Relaxed structures: MgPd2Zn3

In MgPd2Zn3, every Pd atom was replaced by Cu or Ag. Each began in the structure of MgPd2Zn3, and the atoms and the lattice relaxed within its symmetry.

MgPd2Zn3 (P6/mmm), relaxed in PBEsol (our DFT code):
{"group": "P6/mmm", "cell": {"a": 5.061, "c": 4.262}, "sites": [["Mg", "1a", 0, 0, 0], ["Pd", "2c", "1/3", "2/3", 0], ["Zn", "3g", 0, 0.5, 0.5]]}

MgPd2Zn3 (P6/mmm), relaxed in rev-vdW-DF2 (VASP):
{"group": "P6/mmm", "cell": {"a": 5.099, "c": 4.318}, "sites": [["Mg", "1a", 0, 0, 0], ["Pd", "2c", "1/3", "2/3", 0], ["Zn", "3g", 0, 0.5, 0.5]]}

MgPd2Zn3 (P6/mmm), relaxed in OFR2 (VASP):
{"group": "P6/mmm", "cell": {"a": 5.049, "c": 4.273}, "sites": [["Mg", "1a", 0, 0, 0], ["Pd", "2c", "1/3", "2/3", 0], ["Zn", "3g", 0, 0.5, 0.5]]}

MgPd2Zn3 (P6/mmm), relaxed in r2SCAN+SOC (our DFT code):
{"group": "P6/mmm", "cell": {"a": 5.082, "c": 4.283}, "sites": [["Mg", "1a", 0, 0, 0], ["Pd", "2c", "1/3", "2/3", 0], ["Zn", "3g", 0, 0.5, 0.5]]}

MgPd2Zn3 (P6/mmm), relaxed in HSE06 (our DFT code):
{"group": "P6/mmm", "cell": {"a": 5.148, "c": 4.277}, "sites": [["Mg", "1a", 0, 0, 0], ["Pd", "2c", "1/3", "2/3", 0], ["Zn", "3g", 0, 0.5, 0.5]]}

MgPd2Zn3 (P6/mmm), relaxed in HISS+SOC (our DFT code):
{"group": "P6/mmm", "cell": {"a": 5.137, "c": 4.27}, "sites": [["Mg", "1a", 0, 0, 0], ["Pd", "2c", "1/3", "2/3", 0], ["Zn", "3g", 0, 0.5, 0.5]]}

MgCu2Zn3 (P6/mmm), relaxed in PBEsol (our DFT code):
{"group": "P6/mmm", "cell": {"a": 4.985, "c": 4.065}, "sites": [["Cu", "2c", "1/3", "2/3", 0], ["Mg", "1a", 0, 0, 0], ["Zn", "3g", 0, 0.5, 0.5]]}

MgCu2Zn3 (P6/mmm), relaxed in rev-vdW-DF2 (VASP):
{"group": "P6/mmm", "cell": {"a": 5.035, "c": 4.12}, "sites": [["Cu", "2c", "1/3", "2/3", 0], ["Mg", "1a", 0, 0, 0], ["Zn", "3g", 0, 0.5, 0.5]]}

MgCu2Zn3 (P6/mmm), relaxed in OFR2 (VASP):
{"group": "P6/mmm", "cell": {"a": 4.98, "c": 4.071}, "sites": [["Cu", "2c", "1/3", "2/3", 0], ["Mg", "1a", 0, 0, 0], ["Zn", "3g", 0, 0.5, 0.5]]}

MgCu2Zn3 (P6/mmm), relaxed in r2SCAN+SOC (our DFT code):
{"group": "P6/mmm", "cell": {"a": 5.005, "c": 4.075}, "sites": [["Cu", "2c", "1/3", "2/3", 0], ["Mg", "1a", 0, 0, 0], ["Zn", "3g", 0, 0.5, 0.5]]}

MgCu2Zn3 (P6/mmm), relaxed in HSE06 (our DFT code):
{"group": "P6/mmm", "cell": {"a": 5.061, "c": 4.169}, "sites": [["Cu", "2c", "1/3", "2/3", 0], ["Mg", "1a", 0, 0, 0], ["Zn", "3g", 0, 0.5, 0.5]]}

MgCu2Zn3 (P6/mmm), relaxed in HISS+SOC (our DFT code):
{"group": "P6/mmm", "cell": {"a": 5.044, "c": 4.159}, "sites": [["Cu", "2c", "1/3", "2/3", 0], ["Mg", "1a", 0, 0, 0], ["Zn", "3g", 0, 0.5, 0.5]]}

MgAg2Zn3 (P6/mmm), unstable to distortion according to a learned potential, relaxed in PBEsol (our DFT code):
{"group": "P6/mmm", "cell": {"a": 5.109, "c": 4.447}, "sites": [["Ag", "2c", "1/3", "2/3", 0], ["Mg", "1a", 0, 0, 0], ["Zn", "3g", 0, 0.5, 0.5]]}

MgAg2Zn3 (P6/mmm), unstable to distortion according to a learned potential, relaxed in rev-vdW-DF2 (VASP):
{"group": "P6/mmm", "cell": {"a": 5.151, "c": 4.518}, "sites": [["Ag", "2c", "1/3", "2/3", 0], ["Mg", "1a", 0, 0, 0], ["Zn", "3g", 0, 0.5, 0.5]]}

MgAg2Zn3 (P6/mmm), unstable to distortion according to a learned potential, relaxed in OFR2 (VASP):
{"group": "P6/mmm", "cell": {"a": 5.109, "c": 4.452}, "sites": [["Ag", "2c", "1/3", "2/3", 0], ["Mg", "1a", 0, 0, 0], ["Zn", "3g", 0, 0.5, 0.5]]}

MgAg2Zn3 (P6/mmm), unstable to distortion according to a learned potential, relaxed in r2SCAN+SOC (our DFT code):
{"group": "P6/mmm", "cell": {"a": 5.135, "c": 4.477}, "sites": [["Ag", "2c", "1/3", "2/3", 0], ["Mg", "1a", 0, 0, 0], ["Zn", "3g", 0, 0.5, 0.5]]}

MgAg2Zn3 (P6/mmm), unstable to distortion according to a learned potential, relaxed in HSE06 (our DFT code):
{"group": "P6/mmm", "cell": {"a": 5.218, "c": 4.496}, "sites": [["Ag", "2c", "1/3", "2/3", 0], ["Mg", "1a", 0, 0, 0], ["Zn", "3g", 0, 0.5, 0.5]]}

MgAg2Zn3 (P6/mmm), unstable to distortion according to a learned potential, relaxed in HISS+SOC (our DFT code):
{"group": "P6/mmm", "cell": {"a": 5.208, "c": 4.482}, "sites": [["Ag", "2c", "1/3", "2/3", 0], ["Mg", "1a", 0, 0, 0], ["Zn", "3g", 0, 0.5, 0.5]]}

MgAg2Zn3 (P6/mmm), held on the lattice of MgPd2Zn3, relaxed in r2SCAN (our DFT code):
{"group": "P6/mmm", "cell": {"a": 5.083, "c": 4.282}, "sites": [["Ag", "2c", "1/3", "2/3", 0], ["Mg", "1a", 0, 0, 0], ["Zn", "3g", 0, 0.5, 0.5]]}

MgAg2Zn3 (P6/mmm), held on the lattice of MgPd2Zn3, relaxed in PBEsol (our DFT code):
{"group": "P6/mmm", "cell": {"a": 5.061, "c": 4.262}, "sites": [["Ag", "2c", "1/3", "2/3", 0], ["Mg", "1a", 0, 0, 0], ["Zn", "3g", 0, 0.5, 0.5]]}

MgAg2Zn3 (P6/mmm), held on the lattice of MgPd2Zn3, relaxed in rev-vdW-DF2 (VASP):
{"group": "P6/mmm", "cell": {"a": 5.098, "c": 4.318}, "sites": [["Ag", "2c", "1/3", "2/3", 0], ["Mg", "1a", 0, 0, 0], ["Zn", "3g", 0, 0.5, 0.5]]}

MgAg2Zn3 (P6/mmm), held on the lattice of MgPd2Zn3, relaxed in OFR2 (VASP):
{"group": "P6/mmm", "cell": {"a": 5.049, "c": 4.273}, "sites": [["Ag", "2c", "1/3", "2/3", 0], ["Mg", "1a", 0, 0, 0], ["Zn", "3g", 0, 0.5, 0.5]]}

MgAg2Zn3 (P6/mmm), held on the lattice of MgPd2Zn3, relaxed in r2SCAN+SOC (our DFT code):
{"group": "P6/mmm", "cell": {"a": 5.082, "c": 4.283}, "sites": [["Ag", "2c", "1/3", "2/3", 0], ["Mg", "1a", 0, 0, 0], ["Zn", "3g", 0, 0.5, 0.5]]}

MgAg2Zn3 (P6/mmm), held on the lattice of MgPd2Zn3, relaxed in HSE06 (our DFT code):
{"group": "P6/mmm", "cell": {"a": 5.149, "c": 4.277}, "sites": [["Ag", "2c", "1/3", "2/3", 0], ["Mg", "1a", 0, 0, 0], ["Zn", "3g", 0, 0.5, 0.5]]}

MgAg2Zn3 (P6/mmm), held on the lattice of MgPd2Zn3, relaxed in HISS+SOC (our DFT code):
{"group": "P6/mmm", "cell": {"a": 5.136, "c": 4.271}, "sites": [["Ag", "2c", "1/3", "2/3", 0], ["Mg", "1a", 0, 0, 0], ["Zn", "3g", 0, 0.5, 0.5]]}
